Relaxed structures: BeCdSn2P4

In BeCdSn2P4, a fraction x of the Sn atoms was replaced by Si. Every composition used one cell of 8 atoms with 2 of these sites, and the atoms and the lattice relaxed.

BeCdSnSiP4 (I-4), relaxed in r2SCAN+D3(BJ):
{"group": "I-4", "cell": {"a": 5.438, "c": 11.053}, "sites": [["Be", "2a", 0, 0, 0], ["Cd", "2d", 0, 0.5, 0.75], ["P", "8g", 0.2458, 0.2478, 0.1059], ["Si", "2b", 0, 0, 0.5], ["Sn", "2c", 0, 0.5, 0.25]]}

BeCdSi2P4 (I-4), relaxed in r2SCAN+D3(BJ):
{"group": "I-4", "cell": {"a": 5.347, "c": 10.419}, "sites": [["Be", "2a", 0, 0, 0], ["Cd", "2d", 0, 0.5, 0.75], ["P", "8g", 0.2253, 0.2661, 0.1142], ["Si", "2b", 0, 0, 0.5], ["Si", "2c", 0, 0.5, 0.25]]}
